Relaxed structures: Ge5SiN8

In Ge5SiN8, one Ge atom in 10 (4-fold site) was replaced by B, Al or Ga. All runs used one cell of 28 atoms, in which the atoms and the lattice relaxed.

B substituting for Ge (4-fold site) in Ge5SiN8 (R-3m), 1 in 10, relaxed in PBEsol (VASP):
28
Lattice="2.8454 4.9283 0 5.6907 0 0 -2.8454 1.6428 -9.314" pbc="T T T"
Ge 2.845 4.928 -8.751
N 2.845 3.155 -8.165
N 0 3.286 -8.218
N 1.31 5.815 -8.165
N 4.381 5.815 -8.165
Ge -1.414 2.469 -7.028
Ge 1.414 2.469 -7.028
Ge 0 4.918 -7.028
N 2.845 1.643 -5.952
N 0 1.786 -5.831
N 1.299 4.035 -5.831
N 4.392 4.035 -5.831
Ge 2.845 4.928 -5.229
Si 5.691 3.286 -4.649
Ge 2.845 1.643 -4.076
N 1.299 2.535 -3.505
N 4.392 2.535 -3.505
N 5.691 4.786 -3.505
N 2.845 4.928 -3.35
Ge 5.691 1.64 -2.281
Ge 4.265 4.108 -2.281
Ge 7.116 4.108 -2.281
N 5.691 3.286 -1.269
N 1.405 0.811 -1.094
N 4.285 0.811 -1.094
N 2.845 3.306 -1.094
B 2.845 1.643 -0.513
Si 2.845 4.928 -0.017

Al substituting for Ge (4-fold site) in Ge5SiN8 (R-3m), 1 in 10, spin-polarized, relaxed in PBEsol (VASP):
28
Lattice="2.8791 4.9867 0 5.7582 0 0 -2.8791 1.6622 -9.4371" pbc="T T T"
Ge 2.879 4.987 -8.862
N 2.879 3.185 -8.273
N 1.319 5.888 -8.273
N 4.439 5.888 -8.273
N 0 3.324 -8.119
Ge -1.43 2.499 -7.09
Ge 1.43 2.499 -7.09
Ge 0 4.976 -7.09
N 2.879 1.662 -6.027
N 0 1.798 -5.879
N 1.322 4.088 -5.879
N 4.436 4.088 -5.879
Ge 2.879 4.987 -5.291
Si 5.758 3.324 -4.711
Ge 2.879 1.662 -4.142
N 1.316 2.565 -3.549
N 4.442 2.565 -3.549
N 5.758 4.844 -3.549
N 2.879 4.987 -3.436
Ge 0 1.645 -2.335
Ge 1.455 4.164 -2.335
Ge 4.304 4.164 -2.335
N 5.758 3.324 -1.297
N 1.318 0.761 -1.171
N 4.44 0.761 -1.171
N 2.879 3.465 -1.171
Al 2.879 1.662 -0.577
Si 2.879 4.987 -0.047

Ga substituting for Ge (4-fold site) in Ge5SiN8 (R-3m), 1 in 10, relaxed in PBEsol (VASP):
28
Lattice="2.8838 4.9949 0 5.7676 0 0 -2.8838 1.665 -9.4542" pbc="T T T"
Ge 2.884 4.995 -8.88
N 2.884 3.19 -8.287
N 1.32 5.897 -8.287
N 4.447 5.897 -8.287
N 0 3.33 -8.105
Ge -1.435 2.502 -7.093
Ge 1.435 2.502 -7.093
Ge 0 4.986 -7.093
N 2.884 1.665 -6.036
N 0 1.8 -5.887
N 1.325 4.095 -5.887
N 4.442 4.095 -5.887
Ge 2.884 4.995 -5.302
Si 5.768 3.33 -4.723
Ge 2.884 1.665 -4.15
N 1.319 2.568 -3.555
N 4.448 2.568 -3.555
N 5.768 4.853 -3.555
N 2.884 4.995 -3.447
Ge 0 1.649 -2.356
Ge 1.456 4.17 -2.356
Ge 4.312 4.17 -2.356
N 5.768 3.33 -1.303
N 1.298 0.749 -1.182
N 4.469 0.749 -1.182
N 2.884 3.496 -1.182
Ga 2.884 1.665 -0.575
Si 2.884 4.995 -0.032
